Relaxed structures: Ir2PtCuAl8

One point defect at a time was put into Ir2PtCuAl8: Ir vacancy (next to 8 Al and 2 Pt); Ir vacancy (next to 8 Al and 2 Cu); Pt-on-Ir antisite (next to 8 Al and 2 Cu). The perfect cell has 24 atoms. Its lattice was held, and the atoms relaxed.

A neutral Ir vacancy (next to 8 Al and 2 Pt) in Ir2PtCuAl8 (P422), 24-atom cell, relaxed in r2SCAN (VASP):
{"group": "I422", "cell": {"a": 8.422, "c": 10.501}, "sites": [["Al", "16k", 0.0698, 0.2498, 0.8782], ["Al", "16k", 0.0824, 0.2504, 0.3771], ["Cu", "4c", 0, 0.5, 0], ["Ir", "2b", 0, 0, 0.5], ["Ir", "4d", 0, 0.5, 0.25], ["Pt", "4e", 0, 0, 0.2375]]}

A neutral Ir vacancy (next to 8 Al and 2 Pt) in Ir2PtCuAl8 (P422), 24-atom cell, relaxed in PBEsol (VASP):
{"group": "I422", "cell": {"a": 8.433, "c": 10.468}, "sites": [["Al", "16k", 0.0742, 0.25, 0.8781], ["Al", "16k", 0.0839, 0.2499, 0.3761], ["Cu", "4c", 0, 0.5, 0], ["Ir", "2b", 0, 0, 0.5], ["Ir", "4d", 0, 0.5, 0.25], ["Pt", "4e", 0, 0, 0.2372]]}

A neutral Ir vacancy (next to 8 Al and 2 Cu) in Ir2PtCuAl8 (P422), 24-atom cell, relaxed in r2SCAN (VASP):
{"group": "I422", "cell": {"a": 8.422, "c": 10.501}, "sites": [["Al", "16k", 0.0731, 0.2471, 0.8718], ["Al", "16k", 0.084, 0.2481, 0.3736], ["Cu", "4e", 0, 0, 0.2432], ["Ir", "2b", 0, 0, 0.5], ["Ir", "4d", 0, 0.5, 0.25], ["Pt", "4c", 0, 0.5, 0]]}

A neutral Ir vacancy (next to 8 Al and 2 Cu) in Ir2PtCuAl8 (P422), 24-atom cell, relaxed in PBEsol (VASP):
{"group": "I422", "cell": {"a": 8.433, "c": 10.468}, "sites": [["Al", "16k", 0.0764, 0.2474, 0.8721], ["Al", "16k", 0.0855, 0.2482, 0.3739], ["Cu", "4e", 0, 0, 0.2433], ["Ir", "2b", 0, 0, 0.5], ["Ir", "4d", 0, 0.5, 0.25], ["Pt", "4c", 0, 0.5, 0]]}

A neutral Pt-on-Ir antisite (next to 8 Al and 2 Cu) in Ir2PtCuAl8 (P422), 24-atom cell, relaxed in r2SCAN (VASP):
{"group": "I422", "cell": {"a": 8.422, "c": 10.501}, "sites": [["Al", "16k", 0.0831, 0.2516, 0.8708], ["Al", "16k", 0.0841, 0.249, 0.3733], ["Cu", "4e", 0, 0, 0.2494], ["Ir", "2b", 0, 0, 0.5], ["Ir", "4d", 0, 0.5, 0.25], ["Pt", "2a", 0, 0, 0], ["Pt", "4c", 0, 0.5, 0]]}

A neutral Pt-on-Ir antisite (next to 8 Al and 2 Cu) in Ir2PtCuAl8 (P422), 24-atom cell, relaxed in PBEsol (VASP):
{"group": "I422", "cell": {"a": 8.433, "c": 10.468}, "sites": [["Al", "16k", 0.0853, 0.2518, 0.8715], ["Al", "16k", 0.0858, 0.2493, 0.374], ["Cu", "4e", 0, 0, 0.2494], ["Ir", "2b", 0, 0, 0.5], ["Ir", "4d", 0, 0.5, 0.25], ["Pt", "2a", 0, 0, 0], ["Pt", "4c", 0, 0.5, 0]]}
